Relaxed structures: BaPtTe

In BaPtTe, every Ba atom was replaced by Ca or Sr. Each began in the structure of BaPtTe, and the atoms and the lattice relaxed within its symmetry.

BaPtTe (I41md), relaxed in WC (GPAW):
{"group": "I4_1md", "cell": {"a": 4.619, "c": 15.936}, "sites": [["Ba", "4a", 0, 0, 0.9995], ["Pt", "4a", 0, 0, 0.5839], ["Te", "4a", 0, 0, 0.4155]]}

BaPtTe (I41md), relaxed in SCAN+rVV10 (VASP):
{"group": "I4_1md", "cell": {"a": 4.631, "c": 15.751}, "sites": [["Ba", "4a", 0, 0, 0.999], ["Pt", "4a", 0, 0, 0.5848], ["Te", "4a", 0, 0, 0.4151]]}

BaPtTe (I41md), relaxed in r2SCAN+SOC (our DFT code):
{"group": "I4_1md", "cell": {"a": 4.67, "c": 16.017}, "sites": [["Ba", "4a", 0, 0, 0.9991], ["Pt", "4a", 0, 0, 0.5846], ["Te", "4a", 0, 0, 0.4152]]}

CaPtTe (I41md), relaxed in PBEsol (our DFT code) (doubtful: two programs disagree under PBEsol):
{"group": "I4_1md", "cell": {"a": 4.272, "c": 16.033}, "sites": [["Ca", "4a", 0, 0, 0.005], ["Pt", "4a", 0, 0, 0.577], ["Te", "4a", 0, 0, 0.4169]]}

CaPtTe (I41md), relaxed in WC (GPAW):
{"group": "I4_1md", "cell": {"a": 4.277, "c": 16.046}, "sites": [["Ca", "4a", 0, 0, 0.005], ["Pt", "4a", 0, 0, 0.577], ["Te", "4a", 0, 0, 0.4169]]}

CaPtTe (I41md), relaxed in SCAN+rVV10 (VASP):
{"group": "I4_1md", "cell": {"a": 4.312, "c": 15.618}, "sites": [["Ca", "4a", 0, 0, 0.0026], ["Pt", "4a", 0, 0, 0.5799], ["Te", "4a", 0, 0, 0.4164]]}

CaPtTe (I41md), relaxed in r2SCAN+SOC (our DFT code):
{"group": "I4_1md", "cell": {"a": 4.315, "c": 16.051}, "sites": [["Ca", "4a", 0, 0, 0.0051], ["Pt", "4a", 0, 0, 0.5773], ["Te", "4a", 0, 0, 0.4165]]}

CaPtTe (I41md), relaxed in HSE06 (our DFT code):
{"group": "I4_1md", "cell": {"a": 4.324, "c": 16.053}, "sites": [["Ca", "4a", 0, 0, 0.0048], ["Pt", "4a", 0, 0, 0.5775], ["Te", "4a", 0, 0, 0.4166]]}

SrPtTe (I41md), relaxed in PBEsol (our DFT code) (doubtful: two programs disagree under PBEsol):
{"group": "I4_1md", "cell": {"a": 4.449, "c": 15.87}, "sites": [["Pt", "4a", 0, 0, 0.5811], ["Sr", "4a", 0, 0, 0.0016], ["Te", "4a", 0, 0, 0.4162]]}

SrPtTe (I41md), relaxed in WC (GPAW):
{"group": "I4_1md", "cell": {"a": 4.455, "c": 15.889}, "sites": [["Pt", "4a", 0, 0, 0.5811], ["Sr", "4a", 0, 0, 0.0016], ["Te", "4a", 0, 0, 0.4162]]}

SrPtTe (I41md), relaxed in SCAN+rVV10 (VASP):
{"group": "I4_1md", "cell": {"a": 4.475, "c": 15.602}, "sites": [["Pt", "4a", 0, 0, 0.5829], ["Sr", "4a", 0, 0, 0.0003], ["Te", "4a", 0, 0, 0.4157]]}

SrPtTe (I41md), relaxed in r2SCAN+SOC (our DFT code):
{"group": "I4_1md", "cell": {"a": 4.498, "c": 15.935}, "sites": [["Pt", "4a", 0, 0, 0.5816], ["Sr", "4a", 0, 0, 0.0014], ["Te", "4a", 0, 0, 0.4159]]}

SrPtTe (I41md), relaxed in HSE06 (our DFT code):
{"group": "I4_1md", "cell": {"a": 4.496, "c": 15.97}, "sites": [["Pt", "4a", 0, 0, 0.5812], ["Sr", "4a", 0, 0, 0.0017], ["Te", "4a", 0, 0, 0.416]]}

SrPtTe (I41md), held on the lattice of BaPtTe, relaxed in r2SCAN (our DFT code):
{"group": "I4_1md", "cell": {"a": 4.667, "c": 16.074}, "sites": [["Pt", "4a", 0, 0, 0.5837], ["Sr", "4a", 0, 0, 0.0001], ["Te", "4a", 0, 0, 0.415]]}

SrPtTe (I41md), held on the lattice of BaPtTe, relaxed in PBEsol (our DFT code):
{"group": "I4_1md", "cell": {"a": 4.604, "c": 15.917}, "sites": [["Pt", "4a", 0, 0, 0.5832], ["Sr", "4a", 0, 0, 0.0004], ["Te", "4a", 0, 0, 0.4153]]}

SrPtTe (I41md), held on the lattice of BaPtTe, relaxed in WC (GPAW):
{"group": "I4_1md", "cell": {"a": 4.62, "c": 15.93}, "sites": [["Pt", "4a", 0, 0, 0.5834], ["Sr", "4a", 0, 0, 0.0002], ["Te", "4a", 0, 0, 0.4153]]}

SrPtTe (I41md), held on the lattice of BaPtTe, relaxed in SCAN+rVV10 (VASP):
{"group": "I4_1md", "cell": {"a": 4.631, "c": 15.749}, "sites": [["Pt", "4a", 0, 0, 0.5848], ["Sr", "4a", 0, 0, 0.9991], ["Te", "4a", 0, 0, 0.415]]}

SrPtTe (I41md), held on the lattice of BaPtTe, relaxed in r2SCAN+SOC (our DFT code):
{"group": "I4_1md", "cell": {"a": 4.667, "c": 16.025}, "sites": [["Pt", "4a", 0, 0, 0.5841], ["Sr", "4a", 0, 0, 0.9999], ["Te", "4a", 0, 0, 0.415]]}

SrPtTe (I41md), held on the lattice of BaPtTe, relaxed in HSE06 (our DFT code):
{"group": "I4_1md", "cell": {"a": 4.652, "c": 16.054}, "sites": [["Pt", "4a", 0, 0, 0.5831], ["Sr", "4a", 0, 0, 0.0006], ["Te", "4a", 0, 0, 0.4152]]}
